HfNb3O8 (P-42m)

This crystal was modelled from HfZr3O8 (P-42m; itself made from ZrO2 by substitution) by replacing Zr by Sn, then replacing Sn by Nb.

The geometry is from r2SCAN (our DFT code, 500 eV cutoff) under symmetry constraints. Single-point runs followed with PW91 (VASP). Values from PBEsol (our DFT code) and the machine-learned potential SevenNet-l3i5 follow a separate relaxation.

Computing times, on virtual CPUs of a shared Intel Xeon (Granite Rapids) server
Method | k-points | One run
r2SCAN (our DFT code) | 6×6×6 | 2.7 min on 1 CPU
r2SCAN (VASP) | 6×6×6 | not given
PBEsol (our DFT code) | 6×6×6 | 86 s on 1 CPU
PW91 (VASP) | 6×6×6 | not given
r2SCAN (our DFT code, second run) | 6×6×6 | 68 s on 1 CPU
SevenNet-l3i5 | n/a | under 1 s on 1 CPU
One run is the wall time to compute the 12-atom cell from scratch, at fixed geometry with those k-points, plus any analysis of its bands, orbitals and charges, which differs between methods.

The density of states is a broadened average over interpolated bands, and can be 20% or more from the value at the Fermi level itself.

The crystal is tetragonal (P-42m). Its primitive cell in POSCAR format:
HfNb3O8
1.0
0 -3.5572 3.5572
0 3.5572 3.5572
-5.1366 0 0
O Nb Hf
8 3 1
Direct
0.2077 0.2077 0.3025
0.2764 0.2764 0.7989
0.2077 0.7923 0.6975
0.2764 0.7236 0.2011
0.7923 0.7923 0.3025
0.7236 0.7236 0.7989
0.7923 0.2077 0.6975
0.7236 0.2764 0.2011
0.5 0 0.5
0.5 0.5 0
0 0.5 0.5
0 0 0

At 0 K, SevenNet-l3i5 finds it unstable against strain.

Property | Method and value
Formation energy (eV/atom) | r2SCAN gives −2.867, PBEsol gives −2.685, SevenNet-l3i5 gives −2.590
Volume per atom (Å³) | r2SCAN gives 10.83, PBEsol gives 10.62, SevenNet-l3i5 gives 11.12
Density of states within 0.4 eV of E_F (states/eV per atom) | r2SCAN gives 0.63, PBEsol gives 0.74, PW91 gives 0.70

It has no band gap in r2SCAN, and the states at the Fermi level are mainly Nb d.